Relaxed structures: Ta5WC6

A uniaxial stress strained Ta5WC6 along [001]. Positive strain is tensile. The atoms and the rest of the lattice relaxed, so that the only stress is the imposed one.

Ta5WC6 (Cmmm), -0.5% uniaxial strain along [001], relaxed in PBE (GPAW):
{"group": "Cmmm", "cell": {"a": 4.458, "b": 13.403, "c": 4.435}, "sites": [["C", "2b", 0, 0.5, 0], ["C", "2d", 0, 0, 0.5], ["C", "4i", 0, 0.1668, 0], ["C", "4j", 0, 0.3331, 0.5], ["Ta", "2a", 0, 0, 0], ["Ta", "4i", 0, 0.3338, 0], ["Ta", "4j", 0, 0.1649, 0.5], ["W", "2c", 0, 0.5, 0.5]]}

Ta5WC6 (Cmmm), -1% uniaxial strain along [001], relaxed in PBE (GPAW):
{"group": "Cmmm", "cell": {"a": 4.46, "b": 13.412, "c": 4.413}, "sites": [["C", "2b", 0, 0.5, 0], ["C", "2d", 0, 0, 0.5], ["C", "4i", 0, 0.1668, 0], ["C", "4j", 0, 0.3331, 0.5], ["Ta", "2a", 0, 0, 0], ["Ta", "4i", 0, 0.3339, 0], ["Ta", "4j", 0, 0.1649, 0.5], ["W", "2c", 0, 0.5, 0.5]]}

Ta5WC6 (Cmmm), -1.5% uniaxial strain along [001], relaxed in PBE (GPAW):
{"group": "Cmmm", "cell": {"a": 4.463, "b": 13.421, "c": 4.39}, "sites": [["C", "2b", 0, 0.5, 0], ["C", "2d", 0, 0, 0.5], ["C", "4i", 0, 0.1668, 0], ["C", "4j", 0, 0.333, 0.5], ["Ta", "2a", 0, 0, 0], ["Ta", "4i", 0, 0.3339, 0], ["Ta", "4j", 0, 0.1649, 0.5], ["W", "2c", 0, 0.5, 0.5]]}

Ta5WC6 (Cmmm), -1.5% uniaxial strain along [001], other dimensions held, relaxed in PBE (GPAW):
{"group": "Cmmm", "cell": {"a": 4.456, "b": 13.394, "c": 4.39}, "sites": [["C", "2b", 0, 0.5, 0], ["C", "2d", 0, 0, 0.5], ["C", "4i", 0, 0.1668, 0], ["C", "4j", 0, 0.3331, 0.5], ["Ta", "2a", 0, 0, 0], ["Ta", "4i", 0, 0.3339, 0], ["Ta", "4j", 0, 0.165, 0.5], ["W", "2c", 0, 0.5, 0.5]]}
